Relaxed structures: SrHfPt

In SrHfPt, one Hf atom in 8 was replaced by Sc or Zr. All runs used one cell of 24 atoms, in which the atoms and the lattice relaxed.

SrHfPt (P4/nmm), relaxed in PBEsol:
{"group": "P4/nmm", "origin": 2, "cell": {"a": 4.661, "c": 7.285}, "sites": [["Hf", "2a", 0.25, 0.75, 0], ["Pt", "2c", 0.25, 0.25, 0.823], ["Sr", "2c", 0.25, 0.25, 0.3647]]}

SrHfPt (P4/nmm), relaxed in HSE06:
{"group": "P4/nmm", "origin": 2, "cell": {"a": 4.686, "c": 7.519}, "sites": [["Hf", "2a", 0.25, 0.75, 0], ["Pt", "2c", 0.25, 0.25, 0.8259], ["Sr", "2c", 0.25, 0.25, 0.3638]]}

SrHfPt (P4/nmm), relaxed in HSEsol:
{"group": "P4/nmm", "origin": 2, "cell": {"a": 4.651, "c": 7.395}, "sites": [["Hf", "2a", 0.25, 0.75, 0], ["Pt", "2c", 0.25, 0.25, 0.8249], ["Sr", "2c", 0.25, 0.25, 0.3646]]}

Sc substituting for Hf in SrHfPt (P4/nmm), 1 in 8, relaxed in r2SCAN:
{"group": "I-4m2", "cell": {"a": 9.362, "c": 14.857}, "sites": [["Hf", "2b", 0, 0, 0.5], ["Hf", "4f", 0, 0.5, 0.5019], ["Hf", "8g", 0.2497, 0.2497, 0], ["Pt", "8i", 0, 0.2493, 0.588], ["Pt", "8i", 0, 0.2545, 0.0885], ["Sc", "2a", 0, 0, 0], ["Sr", "8i", 0, 0.2479, 0.8171], ["Sr", "8i", 0, 0.2517, 0.3189]]}

Sc substituting for Hf in SrHfPt (P4/nmm), 1 in 8, relaxed in PBEsol:
{"group": "I-4m2", "cell": {"a": 9.297, "c": 14.628}, "sites": [["Hf", "2b", 0, 0, 0.5], ["Hf", "4f", 0, 0.5, 0.5016], ["Hf", "8g", 0.2496, 0.2496, 0], ["Pt", "8i", 0, 0.2494, 0.5891], ["Pt", "8i", 0, 0.2539, 0.0897], ["Sc", "2a", 0, 0, 0], ["Sr", "8i", 0, 0.2479, 0.8173], ["Sr", "8i", 0, 0.2516, 0.3189]]}

Sc substituting for Hf in SrHfPt (P4/nmm), 1 in 8, relaxed in HSE06:
{"group": "I-4m2", "cell": {"a": 9.343, "c": 15.149}, "sites": [["Hf", "2b", 0, 0, 0.5], ["Hf", "4f", 0, 0.5, 0.5022], ["Hf", "8g", 0.2499, 0.2499, 0], ["Pt", "8i", 0, 0.2491, 0.5876], ["Pt", "8i", 0, 0.2545, 0.0878], ["Sc", "2a", 0, 0, 0], ["Sr", "8i", 0, 0.248, 0.8179], ["Sr", "8i", 0, 0.2518, 0.3198]]}

Zr substituting for Hf in SrHfPt (P4/nmm), 1 in 8, relaxed in r2SCAN:
{"group": "I-4m2", "cell": {"a": 9.401, "c": 14.768}, "sites": [["Hf", "2b", 0, 0, 0.5], ["Hf", "4f", 0, 0.5, 0.5004], ["Hf", "8g", 0.2493, 0.2493, 0.5], ["Pt", "8i", 0, 0.2497, 0.5876], ["Pt", "8i", 0, 0.252, 0.0874], ["Sr", "8i", 0, 0.2501, 0.8173], ["Sr", "8i", 0, 0.2506, 0.3173], ["Zr", "2a", 0, 0, 0]]}

Zr substituting for Hf in SrHfPt (P4/nmm), 1 in 8, relaxed in PBEsol:
{"group": "I-4m2", "cell": {"a": 9.335, "c": 14.554}, "sites": [["Hf", "2b", 0, 0, 0.5], ["Hf", "4f", 0, 0.5, 0.5005], ["Hf", "8g", 0.2493, 0.2493, 0.5], ["Pt", "8i", 0, 0.2497, 0.5887], ["Pt", "8i", 0, 0.2517, 0.0883], ["Sr", "8i", 0, 0.2501, 0.8175], ["Sr", "8i", 0, 0.2505, 0.3174], ["Zr", "2a", 0, 0, 0]]}

Zr substituting for Hf in SrHfPt (P4/nmm), 1 in 8, relaxed in HSE06:
{"group": "I-4m2", "cell": {"a": 9.382, "c": 15.02}, "sites": [["Hf", "2b", 0, 0, 0.5], ["Hf", "4f", 0, 0.5, 0.5003], ["Hf", "8g", 0.2494, 0.2494, 0.5], ["Pt", "8i", 0, 0.2498, 0.5872], ["Pt", "8i", 0, 0.2514, 0.0869], ["Sr", "8i", 0, 0.25, 0.818], ["Sr", "8i", 0, 0.2506, 0.318], ["Zr", "2a", 0, 0, 0]]}

Zr substituting for Hf in SrHfPt (P4/nmm), 1 in 8, relaxed in HSEsol:
{"group": "I-4m2", "cell": {"a": 9.311, "c": 14.778}, "sites": [["Hf", "2b", 0, 0, 0.5], ["Hf", "4f", 0, 0.5, 0.5003], ["Hf", "8g", 0.2494, 0.2494, 0.5], ["Pt", "8i", 0, 0.2498, 0.5877], ["Pt", "8i", 0, 0.2514, 0.0875], ["Sr", "8i", 0, 0.25, 0.8176], ["Sr", "8i", 0, 0.2505, 0.3176], ["Zr", "2a", 0, 0, 0]]}
